Relaxed structures: GeS2

In GeS2, one S atom in 16 was replaced by I or Bi. All runs used one cell of 24 atoms, in which the atoms and the lattice relaxed.

I substituting for S in GeS2 (P42/nmc), 1 in 16, relaxed in r2SCAN+D3(BJ) (our DFT code):
24
Lattice="0 7.0497 0 -7.0418 0 0 3.5209 3.5248 11.3498" pbc="T T T"
Ge -5.281 1.74 0.112
Ge -5.281 5.31 0.112
Ge -1.76 1.675 0.172
Ge -1.76 5.374 0.172
S -3.57 1.761 1.526
S 0.05 1.761 1.526
S -3.57 5.289 1.526
S 0.05 5.289 1.526
S -5.281 3.525 4.197
S -1.76 3.525 4.178
S -5.281 7.05 4.21
S -1.76 7.05 4.206
Ge -3.516 3.525 5.579
Ge -0.005 3.525 5.579
Ge -3.519 7.05 5.6
Ge -0.002 7.05 5.6
S -3.507 5.277 6.986
S -0.014 5.277 6.986
S -3.507 8.822 6.986
S -0.014 8.822 6.986
I 1.76 7.05 9.543
S -1.76 3.525 10.042
S 1.76 3.525 10.058
S -1.76 7.05 10.087

I substituting for S in GeS2 (P42/nmc), 1 in 16, relaxed in rVV10 (our DFT code):
24
Lattice="0 7.2011 0 -7.1893 0 0 3.5947 3.6005 11.1114" pbc="T T T"
Ge -5.392 1.778 0.086
Ge -5.392 5.423 0.086
Ge -1.797 1.694 0.18
Ge -1.797 5.507 0.18
S -3.648 1.801 1.54
S 0.053 1.801 1.54
S -3.648 5.4 1.54
S 0.053 5.4 1.54
S -1.797 3.601 4.035
S -5.392 3.601 4.064
S -5.392 7.201 4.071
S -1.797 7.201 4.065
Ge -3.587 3.601 5.471
Ge -0.007 3.601 5.471
Ge -3.59 7.201 5.488
Ge -0.005 7.201 5.488
S -3.573 5.39 6.906
S -0.022 5.39 6.906
S -3.573 9.012 6.906
S -0.022 9.012 6.906
I 1.797 7.201 9.313
S -1.797 3.601 9.749
S 1.797 3.601 9.785
S -1.797 7.201 9.795

I substituting for S in GeS2 (P42/nmc), 1 in 16, relaxed in r2SCAN+rVV10 (our DFT code):
24
Lattice="0 7.0591 0 -7.0423 0 0 3.5211 3.5295 11.3218" pbc="T T T"
Ge -5.282 1.742 0.107
Ge -5.282 5.317 0.107
Ge -1.761 1.676 0.168
Ge -1.761 5.383 0.168
S -3.569 1.762 1.526
S 0.048 1.762 1.526
S -3.569 5.297 1.526
S 0.048 5.297 1.526
S -5.282 3.53 4.183
S -1.761 3.53 4.162
S -5.282 7.059 4.196
S -1.761 7.059 4.194
Ge -3.516 3.53 5.568
Ge -0.005 3.53 5.568
Ge -3.519 7.059 5.591
Ge -0.002 7.059 5.591
S -3.507 5.284 6.979
S -0.014 5.284 6.979
S -3.507 8.834 6.979
S -0.014 8.834 6.979
I 1.761 7.059 9.513
S -1.761 3.53 10.007
S 1.761 3.53 10.023
S -1.761 7.059 10.052

I substituting for S in GeS2 (P42/nmc), 1 in 16, relaxed in LDA (CP2K):
24
Lattice="0 6.9701 0 -6.9438 0 0 3.4719 3.485 10.8115" pbc="T T T"
Ge -5.208 1.72 0.109
Ge -5.208 5.25 0.109
Ge -1.736 1.648 0.183
Ge -1.736 5.322 0.183
S -3.52 1.74 1.536
S 0.048 1.74 1.536
S -3.52 5.231 1.536
S 0.048 5.231 1.536
S -5.208 3.485 3.921
S -1.736 3.485 3.886
S -5.208 6.97 3.935
S -1.736 6.97 3.933
Ge -3.463 3.485 5.302
Ge -0.009 3.485 5.302
Ge -3.468 6.97 5.33
Ge -0.004 6.97 5.33
S -3.448 5.214 6.715
S -0.024 5.214 6.715
S -3.448 8.726 6.715
S -0.024 8.726 6.715
I 1.736 6.97 9.018
S -1.736 3.485 9.499
S 1.736 3.485 9.526
S -1.736 6.97 9.547

Bi substituting for S in GeS2 (P42/nmc), 1 in 16, spin-polarized, relaxed in r2SCAN+D3(BJ) (our DFT code):
24
Lattice="0 7.1283 0 -6.9183 0 0 3.4592 3.5641 11.2075" pbc="T T T"
Ge -1.73 1.777 0.032
Ge -1.73 5.351 0.032
Ge -5.189 1.748 0.129
Ge -5.189 5.381 0.129
S -3.45 1.772 1.499
S -0.009 1.772 1.499
S -3.45 5.356 1.499
S -0.009 5.356 1.499
S -1.73 3.564 4.138
S -5.189 3.564 4.152
S -5.189 7.128 4.179
S -1.73 7.128 4.168
Ge -3.456 3.564 5.556
Ge -0.003 3.564 5.556
Ge -3.454 7.128 5.58
Ge -0.005 7.128 5.58
S -3.443 5.347 6.962
S -0.017 5.347 6.962
S -3.443 8.909 6.962
S -0.017 8.909 6.962
Bi 1.73 7.128 9.24
S -1.73 3.564 9.91
S 1.73 3.564 9.935
S -1.73 7.128 9.918

Bi substituting for S in GeS2 (P42/nmc), 1 in 16, spin-polarized, relaxed in rVV10 (our DFT code):
24
Lattice="0 7.2974 0 -7.048 0 0 3.524 3.6487 11.038" pbc="T T T"
Ge -1.762 1.815 0.031
Ge -1.762 5.482 0.031
Ge -5.286 1.783 0.124
Ge -5.286 5.514 0.124
S -3.519 1.813 1.527
S -0.005 1.813 1.527
S -3.519 5.484 1.527
S -0.005 5.484 1.527
S -5.286 3.649 4.047
S -1.762 3.649 4.03
S -1.762 7.297 4.044
S -5.286 7.297 4.066
Ge -3.522 3.649 5.482
Ge -0.002 3.649 5.482
Ge -3.513 7.297 5.491
Ge -0.011 7.297 5.491
S -3.494 5.485 6.913
S -0.03 5.485 6.913
S -3.494 9.11 6.913
S -0.03 9.11 6.913
Bi 1.762 7.297 9.018
S -1.762 3.649 9.701
S 1.762 3.649 9.745
S -1.762 7.297 9.71

Bi substituting for S in GeS2 (P42/nmc), 1 in 16, spin-polarized, relaxed in r2SCAN+rVV10 (our DFT code):
24
Lattice="0 7.1332 0 -6.9228 0 0 3.4614 3.5666 11.195" pbc="T T T"
Ge -1.731 1.778 0.03
Ge -1.731 5.355 0.03
Ge -5.192 1.749 0.125
Ge -5.192 5.385 0.125
S -3.453 1.773 1.499
S -0.008 1.773 1.499
S -3.453 5.36 1.499
S -0.008 5.36 1.499
S -5.192 3.567 4.144
S -1.731 3.567 4.129
S -5.192 7.133 4.174
S -1.731 7.133 4.163
Ge -3.458 3.567 5.551
Ge -0.003 3.567 5.551
Ge -3.456 7.133 5.578
Ge -0.005 7.133 5.578
S -3.444 5.351 6.962
S -0.017 5.351 6.962
S -3.444 8.916 6.962
S -0.017 8.916 6.962
Bi 1.731 7.133 9.223
S -1.731 3.567 9.891
S 1.731 3.567 9.918
S -1.731 7.133 9.899

Bi substituting for S in GeS2 (P42/nmc), 1 in 16, spin-polarized, relaxed in LDA (CP2K):
24
Lattice="0 7.0367 0 -6.829 0 0 3.4145 3.5183 10.706" pbc="T T T"
Ge -5.122 1.725 0.13
Ge -1.707 1.746 0.063
Ge -5.122 5.311 0.13
Ge -1.707 5.29 0.063
S -3.415 1.749 1.518
S 0.001 1.749 1.518
S -3.415 5.287 1.518
S 0.001 5.287 1.518
S -5.122 3.518 3.876
S -1.707 3.518 3.851
S -5.122 7.037 3.913
S -1.707 7.037 3.899
Ge -3.409 3.518 5.278
Ge -0.005 3.518 5.278
Ge -3.408 7.037 5.315
Ge -0.007 7.037 5.315
S -3.389 5.273 6.698
S -0.025 5.273 6.698
S -3.389 8.801 6.698
S -0.025 8.801 6.698
Bi 1.707 7.037 8.814
S -1.707 3.518 9.407
S -1.707 7.037 9.404
S 1.707 3.518 9.458
